Crystal record: Ni15Al4Sb (P4/mmm)

The starting structure is Materials Project mp-1228500.

VASP relaxed the atoms and the lattice in PBE, with PBE PAW potentials (Al, Ni_pv, Sb), a 520 eV cutoff, Gaussian smearing of 0.1 eV and 7×7×2 k-points along the computed cell's own vectors. The spins are collinear and spin–orbit coupling is left out, so no moment has an orbital part. An atom's moment is the part within a sphere round it, so the atoms' moments needn't add up to the cell's.

Computing times, on virtual CPUs of a shared server
Method | k-points | Work | Runs | Total CPU time
PBE (VASP) | 7×7×2 | 1 cell of 20 atoms, relaxed | 2 | 2.2 h
A total includes any relaxation, mostly from another method's geometry, and further runs for band edges, spin states, other properties or references, whose cells and meshes can differ.

The PBE formation energy is against the pure elements, each relaxed by the same method, and has no fitted corrections. In a test on known compounds, such values lay typically 0.05 eV per atom from measured enthalpies, and over 0.18 in one case of ten. It doesn't show whether the crystal is stable against other compounds.

The crystal is tetragonal (P4/mmm). Its 20-atom cell in JSON:
{"lattice_angstrom": [[3.6036, 0.0, 0.0], [0.0, 3.6036, 0.0], [0.0, 0.0, 17.8165]], "species": ["Al", "Al", "Al", "Al", "Ni", "Ni", "Ni", "Ni", "Ni", "Ni", "Ni", "Ni", "Ni", "Ni", "Ni", "Ni", "Ni", "Ni", "Ni", "Sb"], "fractional": [[0.0, 0.0, 0.2072], [0.0, 0.0, 0.402], [0.0, 0.0, 0.598], [0.0, 0.0, 0.7928], [0.5, 0.5, 0.0], [0.5, 0.5, 0.2052], [0.5, 0.5, 0.4021], [0.5, 0.5, 0.5979], [0.5, 0.5, 0.7948], [0.5, 0.0, 0.1076], [0.5, 0.0, 0.3042], [0.5, 0.0, 0.5], [0.5, 0.0, 0.6958], [0.5, 0.0, 0.8924], [0.0, 0.5, 0.1076], [0.0, 0.5, 0.3042], [0.0, 0.5, 0.5], [0.0, 0.5, 0.6958], [0.0, 0.5, 0.8924], [0.0, 0.0, 0.0]]}

Spin moments in μB, in the same order of atoms:
PBE: 0.00 0.00 0.00 0.00 0.00 0.00 0.00 0.00 0.00 0.00 0.00 0.00 0.00 0.00 0.00 0.00 0.00 0.00 0.00 0.00

Net spin moment of the 20-atom cell: PBE gives 0.01 μB
Formation energy: PBE gives −0.372 eV/atom
Volume: PBE gives 11.57 Å³ per atom

In PBE the state given has no atom with a moment of 0.1 μB or more, and no gap or one of under 0.1 eV. Its spins started with sizes of 1.5 μB on Ni. The crystal was relaxed from a start with parallel spins. No antiparallel start was tried, and one might keep its moments. The relaxation kept the symmetry of the atoms and their starting spins. Any distortions of under 0.02 Å were then averaged out.